Ca2InO3F (P4/nmm)

Ca2InO3F was built from Ba2InO3F (P4/nmm) by replacing Ba by Ca.

The geometry is from HSE06 (our DFT code, 420 eV cutoff) under symmetry constraints. Single-point runs followed with r2SCAN+rVV10 (VASP). Values from r2SCAN (our DFT code) and the machine-learned potential SevenNet-0 follow a separate relaxation.

Computing times, on virtual CPUs of a shared AMD EPYC server
Method | k-points | One run
HSE06 (our DFT code) | 6×6×2 | 69 s on 2 CPUs
r2SCAN (our DFT code) | 6×6×2 | 42 s on 1 CPU
r2SCAN+rVV10 (VASP) | 6×6×2 | not given
HISS (our DFT code) | 5×5×2 | 51 s on 2 CPUs
SevenNet-0 | n/a | under 1 s on 1 CPU
One run is the wall time to compute the 14-atom cell from scratch, at fixed geometry with those k-points, plus any analysis of its bands, orbitals and charges, which differs between methods. Semilocal runs correct the energies, forces and stresses of HISS (our DFT code) for a coarse k-mesh, and a single run's time leaves them out.

A machine-learned potential finds that this structure, once disturbed, distorts and gains at least 96 meV per atom.

{"space_group": "P4/nmm (No. 129, origin choice 1)", "abc_angstrom": [4.067, 4.067, 12.316], "angles": [90, 90, 90], "sites": [["O", "2c", 0, 0.5, 0.0732], ["O", "4f", 0, 0, 0.2704], ["F", "2c", 0, 0.5, 0.4438], ["In", "2c", 0, 0.5, 0.2424], ["Ca", "2c", 0.5, 0, 0.0998], ["Ca", "2c", 0.5, 0, 0.377]]}

In has 5 O at 2.06 to 2.08 Å.

At 0 K, HSE06 finds it unstable, with imaginary vibration at the zone centre (down to 155i cm⁻¹).

Property | Method and value
Band gap (eV) | HSE06 gives 3.62, r2SCAN gives 2.82, r2SCAN+rVV10 gives 2.70
Formation energy (eV/atom) | HSE06 gives −2.553, r2SCAN gives −2.752, SevenNet-0 gives −2.519
Volume per atom (Å³) | HSE06 gives 14.55, r2SCAN gives 14.52, SevenNet-0 gives 14.92
Harmonic-mean electron mass (m_e) | r2SCAN gives 0.400
Harmonic-mean hole mass (m_e) | r2SCAN gives 0.83
Highest TO phonon at Γ (cm⁻¹) | HSE06 gives 703, r2SCAN gives 702, SevenNet-0 gives 662

In HSE06 the gap is indirect.